Relaxed structures: InGa2AlAs4

One point defect at a time was put into InGa2AlAs4: Ga-on-Al antisite; Ga vacancy (site 1 of 2); Al-on-In antisite. The perfect cell has 32 atoms. Its lattice was held, and the atoms relaxed.

InGa2AlAs4 (I-4), relaxed in r2SCAN+D3(BJ)-ATM:
{"group": "I-4", "cell": {"a": 5.762, "c": 11.483}, "sites": [["Al", "2b", 0, 0, 0.5], ["As", "8g", 0.2371, 0.7372, 0.6198], ["Ga", "2a", 0, 0, 0], ["Ga", "2d", 0, 0.5, 0.75], ["In", "2c", 0, 0.5, 0.25]]}

A neutral Ga-on-Al antisite in InGa2AlAs4 (I-4), 32-atom cell, relaxed in r2SCAN:
{"group": "I-4", "cell": {"a": 8.178, "c": 23.054}, "sites": [["Al", "2a", 0, 0, 0], ["Al", "2c", 0, 0.5, 0.25], ["Al", "2d", 0, 0.5, 0.75], ["As", "8g", 0.0122, 0.7499, 0.4399], ["As", "8g", 0.0127, 0.7502, 0.9401], ["As", "8g", 0.013, 0.2502, 0.6901], ["As", "8g", 0.0131, 0.2503, 0.19], ["Ga", "2b", 0, 0, 0.5], ["Ga", "4e", 0, 0, 0.25], ["Ga", "4f", 0, 0.5, 0.5001], ["Ga", "8g", 0.2497, 0.2499, 0.6248], ["In", "8g", 0.2497, 0.2501, 0.8748]]}

A neutral Ga-on-Al antisite in InGa2AlAs4 (I-4), 32-atom cell, relaxed in PBEsol:
{"group": "I-4", "cell": {"a": 8.164, "c": 23.007}, "sites": [["Al", "2a", 0, 0, 0], ["Al", "2c", 0, 0.5, 0.25], ["Al", "2d", 0, 0.5, 0.75], ["As", "8g", 0.0118, 0.7499, 0.4399], ["As", "8g", 0.0127, 0.7498, 0.94], ["As", "8g", 0.0127, 0.2498, 0.69], ["As", "8g", 0.0131, 0.2499, 0.1899], ["Ga", "2b", 0, 0, 0.5], ["Ga", "4e", 0, 0, 0.2499], ["Ga", "4f", 0, 0.5, 0.5001], ["Ga", "8g", 0.2496, 0.2497, 0.6248], ["In", "8g", 0.2496, 0.25, 0.8748]]}

A neutral Ga-on-Al antisite in InGa2AlAs4 (I-4), 32-atom cell, relaxed in r2SCAN+D3(BJ)-ATM:
{"group": "I-4", "cell": {"a": 8.148, "c": 22.966}, "sites": [["Al", "2a", 0, 0, 0], ["Al", "2c", 0, 0.5, 0.25], ["Al", "2d", 0, 0.5, 0.75], ["As", "8g", 0.0123, 0.7499, 0.44], ["As", "8g", 0.0127, 0.25, 0.6901], ["As", "8g", 0.0129, 0.2501, 0.19], ["As", "8g", 0.0132, 0.75, 0.9401], ["Ga", "2b", 0, 0, 0.5], ["Ga", "4e", 0, 0, 0.2499], ["Ga", "4f", 0, 0.5, 0.5001], ["Ga", "8g", 0.2496, 0.2497, 0.625], ["In", "8g", 0.2495, 0.25, 0.875]]}

A neutral Ga vacancy (site 1 of 2) in InGa2AlAs4 (I-4), 32-atom cell, relaxed in r2SCAN:
{"group": "I-4", "cell": {"a": 8.178, "c": 23.054}, "sites": [["Al", "4e", 0, 0, 0.2501], ["Al", "4f", 0, 0.5, 0.0013], ["As", "8g", 0.0119, 0.7486, 0.6894], ["As", "8g", 0.0119, 0.2491, 0.4393], ["As", "8g", 0.0129, 0.2451, 0.9449], ["As", "8g", 0.0138, 0.7505, 0.1895], ["Ga", "2b", 0, 0, 0.5], ["Ga", "2c", 0, 0.5, 0.25], ["Ga", "2d", 0, 0.5, 0.75], ["Ga", "8g", 0.2444, 0.2505, 0.8772], ["In", "8g", 0.2432, 0.7515, 0.8771]]}

A neutral Ga vacancy (site 1 of 2) in InGa2AlAs4 (I-4), 32-atom cell, relaxed in PBEsol:
{"group": "I-4", "cell": {"a": 8.164, "c": 23.007}, "sites": [["Al", "4e", 0, 0, 0.2518], ["Al", "4f", 0, 0.5, 0.5011], ["As", "8g", 0.0114, 0.2506, 0.4397], ["As", "8g", 0.0122, 0.7463, 0.6877], ["As", "8g", 0.0129, 0.2304, 0.9489], ["As", "8g", 0.013, 0.7516, 0.1896], ["Ga", "2b", 0, 0, 0.5], ["Ga", "2c", 0, 0.5, 0.25], ["Ga", "2d", 0, 0.5, 0.75], ["Ga", "8g", 0.2413, 0.2478, 0.8785], ["In", "8g", 0.2398, 0.7527, 0.8784]]}

A neutral Ga vacancy (site 1 of 2) in InGa2AlAs4 (I-4), 32-atom cell, relaxed in r2SCAN+D3(BJ)-ATM:
{"group": "I-4", "cell": {"a": 8.148, "c": 22.966}, "sites": [["Al", "4e", 0, 0, 0.2507], ["Al", "4f", 0, 0.5, 0.0007], ["As", "8g", 0.0118, 0.2495, 0.4394], ["As", "8g", 0.0121, 0.7479, 0.6889], ["As", "8g", 0.013, 0.2409, 0.9461], ["As", "8g", 0.0137, 0.7509, 0.1896], ["Ga", "2b", 0, 0, 0.5], ["Ga", "2c", 0, 0.5, 0.25], ["Ga", "2d", 0, 0.5, 0.75], ["Ga", "8g", 0.2436, 0.2496, 0.8776], ["In", "8g", 0.2422, 0.7519, 0.8774]]}

A neutral Al-on-In antisite in InGa2AlAs4 (I-4), 32-atom cell, relaxed in r2SCAN:
{"group": "I-4", "cell": {"a": 8.178, "c": 23.054}, "sites": [["Al", "2d", 0, 0.5, 0.75], ["Al", "8g", 0.2473, 0.2522, 0.626], ["As", "8g", 0.0001, 0.237, 0.1847], ["As", "8g", 0.0001, 0.2598, 0.4333], ["As", "8g", 0.0002, 0.2489, 0.6887], ["As", "8g", 0.0003, 0.7358, 0.9356], ["Ga", "4e", 0, 0, 0.2497], ["Ga", "4f", 0, 0.5, 0.002], ["Ga", "8g", 0.2472, 0.7473, 0.626], ["In", "2a", 0, 0, 0], ["In", "2b", 0, 0, 0.5], ["In", "2c", 0, 0.5, 0.25]]}

A neutral Al-on-In antisite in InGa2AlAs4 (I-4), 32-atom cell, relaxed in PBEsol:
{"group": "I-4", "cell": {"a": 8.164, "c": 23.007}, "sites": [["Al", "2d", 0, 0.5, 0.75], ["Al", "8g", 0.2472, 0.2522, 0.626], ["As", "8g", 0, 0.7358, 0.9357], ["As", "8g", 0.0002, 0.7514, 0.6887], ["As", "8g", 0.0002, 0.7628, 0.1847], ["As", "8g", 0.0005, 0.2597, 0.4333], ["Ga", "4e", 0, 0, 0.2497], ["Ga", "4f", 0, 0.5, 0.0021], ["Ga", "8g", 0.2471, 0.7473, 0.626], ["In", "2a", 0, 0, 0], ["In", "2b", 0, 0, 0.5], ["In", "2c", 0, 0.5, 0.25]]}

A neutral Al-on-In antisite in InGa2AlAs4 (I-4), 32-atom cell, relaxed in r2SCAN+D3(BJ)-ATM:
{"group": "I-4", "cell": {"a": 8.148, "c": 22.966}, "sites": [["Al", "2d", 0, 0.5, 0.75], ["Al", "8g", 0.2472, 0.2523, 0.626], ["As", "8g", 0.0001, 0.2369, 0.1847], ["As", "8g", 0.0001, 0.2489, 0.6888], ["As", "8g", 0.0001, 0.2598, 0.4332], ["As", "8g", 0.0003, 0.7356, 0.9356], ["Ga", "4e", 0, 0, 0.2497], ["Ga", "4f", 0, 0.5, 0.0021], ["Ga", "8g", 0.2471, 0.7473, 0.626], ["In", "2a", 0, 0, 0], ["In", "2b", 0, 0, 0.5], ["In", "2c", 0, 0.5, 0.25]]}
